Crystal record: ErMn6Si3P (P-6m2)

The starting structure is that of ScRh6P4 (P-6), with Sc replaced by Er, Rh replaced by Mn, and the P on one of its sites replaced by Si.

VASP relaxed the atoms and the lattice in PBE, with PBE PAW potentials (Si, P, Mn_pv, Er_3), a 520 eV cutoff, Gaussian smearing of 0.1 eV and 5×5×8 k-points along the computed cell's own vectors. The spins are collinear and spin–orbit coupling is left out, so no moment has an orbital part. An atom's moment is the part within a sphere round it, so the atoms' moments needn't add up to the cell's. In a test, such moments on V to Ni lay typically 0.2 to 0.4 μB from measured ordered moments. In a test, a search of spin orders like the one below ended with antiparallel spins for three in four known antiferromagnets, and with parallel ones for seven in eight ferromagnets.

Computing times, on virtual CPUs of a shared Intel Xeon server
Method | k-points | Work | Runs | Total CPU time
PBE (VASP) | 5×5×8 | 1 cell of 11 atoms, relaxed | 6 | 28 h
A total includes any relaxation, mostly from another method's geometry, and further runs for band edges, spin states, other properties or references, whose cells and meshes can differ.

The 4f electrons of Er are frozen in the core, as in Er³⁺, so no computed moment includes theirs. By Hund's rules the free ion has 9 μB, from spin and orbit together, and a crystal's field can lower that. The PBE formation energy is against the pure elements, each relaxed by the same method, and has no fitted corrections. In a test on known compounds, such values lay typically 0.05 eV per atom from measured enthalpies, and over 0.18 in one case of ten. It doesn't show whether the crystal is stable against other compounds.

Net spin moment of the 11-atom cell, without the 4f electrons of Er: PBE gives 11.14 μB
Formation energy: PBE gives −0.508 eV/atom
Volume: PBE gives 13.27 Å³ per atom

In PBE the state given has parallel spins, and no gap or one of under 0.1 eV. Its spins started with sizes of 4 μB on Mn. The crystal was first relaxed from a start with parallel spins, and one other pattern of signs was then tried at that geometry. The first state is the one given. The other had antiparallel spins that cancel, and lay within 1 meV per atom of Mn of it, above or below. So small a difference leaves the true order open. The relaxation kept the symmetry of the atoms and their starting spins. Any distortions of under 0.02 Å were then averaged out. The crystal started in the space group P-6 and ended in P-6m2.

The crystal is hexagonal, P-6m2 (No. 187), with a = 6.914 Å, c = 3.526 Å. These and the sites are of the conventional cell, and the computed one has 11 atoms.

Element | Site | Position | Spin moment in PBE, without the 4f electrons of Er (μB)
Si | 3k | 0.1937, 0.3873, 1/2 | −0.08
P | 1e | 2/3, 1/3, 0 | −0.11
Mn | 3j | 0.0586, 0.5293, 0 | 1.87
Mn | 3k | 0.4156, 0.2078, 1/2 | 1.98
Er | 1a | 0, 0, 0 | −0.19